Relaxed structures: Cu3AsS4

In Cu3AsS4, one Cu atom in 12 was replaced by Fe, In or Te. All runs used one cell of 32 atoms, in which the atoms and the lattice relaxed.

Fe substituting for Cu in Cu3AsS4 (P-43m), 1 in 12, spin-polarized, relaxed in r2SCAN:
{"group": "I-42m", "cell": {"a": 10.573, "c": 10.532}, "sites": [["As", "8i", 0.2483, 0.2483, 0.0028], ["Cu", "2a", 0, 0, 0], ["Cu", "4c", 0, 0.5, 0], ["Cu", "16j", 0.0033, 0.2501, 0.7493], ["Fe", "2b", 0, 0, 0.5], ["S", "8i", 0.1201, 0.1201, 0.3696], ["S", "8i", 0.1241, 0.1241, 0.8762], ["S", "16j", 0.1216, 0.3752, 0.1278]]}

Fe substituting for Cu in Cu3AsS4 (P-43m), 1 in 12, spin-polarized, relaxed in PBEsol:
{"group": "I-42m", "cell": {"a": 10.497, "c": 10.432}, "sites": [["As", "8i", 0.2491, 0.2491, 0.0014], ["Cu", "2a", 0, 0, 0], ["Cu", "4c", 0, 0.5, 0], ["Cu", "16j", 0.0025, 0.2495, 0.7492], ["Fe", "2b", 0, 0, 0.5], ["S", "8i", 0.1157, 0.1157, 0.3697], ["S", "8i", 0.122, 0.122, 0.8743], ["S", "16j", 0.1205, 0.3767, 0.1293]]}

Fe substituting for Cu in Cu3AsS4 (P-43m), 1 in 12, spin-polarized, relaxed in HSE06:
{"group": "I-42m", "cell": {"a": 10.614, "c": 10.603}, "sites": [["As", "8i", 0.2477, 0.2477, 0.0033], ["Cu", "2a", 0, 0, 0], ["Cu", "4c", 0, 0.5, 0], ["Cu", "16j", 0.0024, 0.2504, 0.75], ["Fe", "2b", 0, 0, 0.5], ["S", "8i", 0.1273, 0.1273, 0.8783], ["S", "8i", 0.1278, 0.1278, 0.3753], ["S", "16j", 0.1259, 0.3724, 0.1238]]}

In substituting for Cu in Cu3AsS4 (P-43m), 1 in 12, relaxed in r2SCAN:
{"group": "I-42m", "cell": {"a": 10.659, "c": 10.674}, "sites": [["As", "8i", 0.2455, 0.2455, 0.0064], ["Cu", "2a", 0, 0, 0], ["Cu", "4c", 0, 0.5, 0], ["Cu", "16j", 0.0072, 0.2531, 0.7533], ["In", "2b", 0, 0, 0.5], ["S", "8i", 0.1238, 0.1238, 0.8775], ["S", "8i", 0.1287, 0.1287, 0.357], ["S", "16j", 0.12, 0.3773, 0.128]]}

In substituting for Cu in Cu3AsS4 (P-43m), 1 in 12, relaxed in PBEsol:
{"group": "I-42m", "cell": {"a": 10.586, "c": 10.582}, "sites": [["As", "8i", 0.2455, 0.2455, 0.0062], ["Cu", "2a", 0, 0, 0], ["Cu", "4c", 0, 0.5, 0], ["Cu", "16j", 0.0069, 0.2531, 0.7532], ["In", "2b", 0, 0, 0.5], ["S", "8i", 0.122, 0.122, 0.8752], ["S", "8i", 0.1295, 0.1295, 0.3558], ["S", "16j", 0.1183, 0.3792, 0.1294]]}

In substituting for Cu in Cu3AsS4 (P-43m), 1 in 12, relaxed in HSE06:
{"group": "I-42m", "cell": {"a": 10.709, "c": 10.694}, "sites": [["As", "8i", 0.2449, 0.2449, 0.0057], ["Cu", "2a", 0, 0, 0], ["Cu", "4c", 0, 0.5, 0], ["Cu", "16j", 0.0054, 0.2526, 0.7535], ["In", "2b", 0, 0, 0.5], ["S", "8i", 0.1256, 0.1256, 0.8786], ["S", "8i", 0.1318, 0.1318, 0.3652], ["S", "16j", 0.1249, 0.3739, 0.1245]]}

Te substituting for Cu in Cu3AsS4 (P-43m), 1 in 12, relaxed in r2SCAN:
32
Lattice="-5.4139 5.4977 5.4977 5.1983 -5.5256 5.3295 4.9828 5.3016 5.3016" pbc="T T T"
Te -0.801 2.828 2.827
S 1.332 3.653 3.652
S 1.358 -1.475 3.903
S -3.971 4.124 4.124
Cu 2.558 -2.767 5.322
Cu 2.369 2.55 5.335
As -0.101 5.464 5.464
Cu -2.793 2.852 5.625
S 3.638 -0.969 6.405
S 3.617 3.983 6.637
S 6.297 1.284 6.684
S -4.043 6.664 6.664
S 1.099 1.355 6.81
S -1.451 4.165 6.864
S 1.113 6.854 6.854
Cu 4.924 2.61 7.96
Cu -0.274 2.631 8.135
Cu 2.343 5.294 8.06
Cu -2.839 5.42 8.122
Cu -0.285 8.121 8.12
Cu 2.405 0.1 8.181
S 8.815 1.112 9.312
S 1.143 3.875 9.352
S -1.617 6.856 9.434
S 3.747 1.339 9.494
S 3.422 6.377 9.858
As -0.215 5.505 10.601
Cu 2.359 2.597 10.749
As -0.402 10.724 10.724
As 4.983 5.076 10.834
S 3.581 3.909 12.185
Cu 2.153 5.307 13.377

Te substituting for Cu in Cu3AsS4 (P-43m), 1 in 12, relaxed in PBEsol:
32
Lattice="-5.2035 5.5038 5.5038 5.0548 -5.4424 5.3038 4.9062 5.3651 5.3651" pbc="T T T"
Te -0.777 2.734 2.734
S 1.141 3.817 3.816
S 3.655 1.419 3.945
S -3.677 4.048 4.047
Cu 2.529 -2.673 5.319
Cu 2.308 2.626 5.347
As 0.053 5.539 5.539
Cu -2.565 2.832 5.585
S 3.586 -0.895 6.358
S 3.517 4.041 6.677
S -3.924 6.696 6.695
S 6.195 1.455 6.773
S -1.349 4.224 6.847
S 1.14 1.469 6.897
S 1.229 6.981 6.981
Cu 7.363 -0.095 7.93
Cu 4.788 2.7 7.992
Cu 2.489 0.143 8.136
Cu -0.267 2.688 8.142
Cu 2.38 5.381 8.134
Cu -2.712 5.48 8.133
Cu -0.209 8.204 8.204
S 6.229 3.872 9.204
S 8.571 1.235 9.345
S 1.174 3.901 9.314
S 3.706 1.405 9.527
S 3.437 6.419 9.912
As -0.014 5.651 10.607
As -0.27 10.735 10.734
Cu 2.343 2.691 10.783
As 5.041 5.165 10.955
S 3.507 4.007 12.226

Te substituting for Cu in Cu3AsS4 (P-43m), 1 in 12, relaxed in HSE06:
32
Lattice="-5.3617 5.4722 5.4722 5.221 -5.5137 5.3901 5.0802 5.3487 5.3487" pbc="T T T"
S 1.105 1.257 1.257
Cu 2.476 -0.003 2.624
Te -0.55 3.182 3.181
S 1.768 3.375 3.375
S 1.275 -1.352 4.097
S -4.052 4.143 4.143
Cu 2.514 2.543 5.393
As -0.097 5.421 5.421
Cu -2.77 2.846 5.611
S 3.813 -1.108 6.443
S 3.766 4.016 6.634
S 6.393 1.255 6.703
S 1.172 1.313 6.768
S -1.441 4.216 6.848
S 1.145 6.8 6.799
Cu 2.433 5.342 8.028
Cu 5.011 2.613 8.091
Cu -0.21 2.702 8.126
Cu -0.167 8.107 8.107
Cu 2.451 0.097 8.236
S 8.987 1.121 9.406
S 1.134 4.056 9.51
S -1.428 6.745 9.469
S 3.78 1.335 9.606
S 3.672 6.402 9.754
Cu 7.654 2.514 10.732
As -0.102 5.498 10.679
As -0.317 10.763 10.763
Cu 2.335 2.583 10.859
As 5.119 5.166 10.887
S 3.793 3.956 12.135
Cu 2.373 5.352 13.405
